Relaxed structures: CsMn2P2

One point defect at a time was put into CsMn2P2: P vacancy; Mn-on-P antisite; Mn vacancy. The perfect cell has 25 atoms. Its lattice was held, and the atoms relaxed.

CsMn2P2 (I4/mmm), spin-polarized, relaxed in PBEsol:
{"group": "I4/mmm", "cell": {"a": 3.75, "c": 14.469}, "sites": [["Cs", "2a", 0, 0, 0], ["Mn", "4d", 0, 0.5, 0.25], ["P", "4e", 0, 0, 0.3353]]}

A neutral P vacancy in CsMn2P2 (I4/mmm), 25-atom cell, spin-polarized, relaxed in PBEsol:
{"group": "I4", "cell": {"a": 8.385, "c": 14.469}, "sites": [["Cs", "2a", 0, 0, 0.7991], ["Cs", "8c", 0.1001, 0.7001, 0.3009], ["Mn", "4b", 0, 0.5, 0.0523], ["Mn", "8c", 0.0981, 0.2022, 0.5518], ["Mn", "8c", 0.0985, 0.1951, 0.0469], ["P", "2a", 0, 0, 0.4671], ["P", "8c", 0.1007, 0.694, 0.9637], ["P", "8c", 0.1042, 0.6989, 0.6352]]}

A neutral Mn vacancy in CsMn2P2 (I4/mmm), 25-atom cell, spin-polarized, relaxed in PBEsol:
{"group": "I-4", "cell": {"a": 8.385, "c": 14.469}, "sites": [["Cs", "2a", 0, 0, 0], ["Cs", "8g", 0.101, 0.6987, 0.5019], ["Mn", "2c", 0, 0.5, 0.25], ["Mn", "8g", 0.1, 0.2022, 0.2533], ["Mn", "8g", 0.1015, 0.1917, 0.751], ["P", "4e", 0, 0, 0.3383], ["P", "8g", 0.0951, 0.6987, 0.1624], ["P", "8g", 0.0995, 0.6949, 0.8228]]}
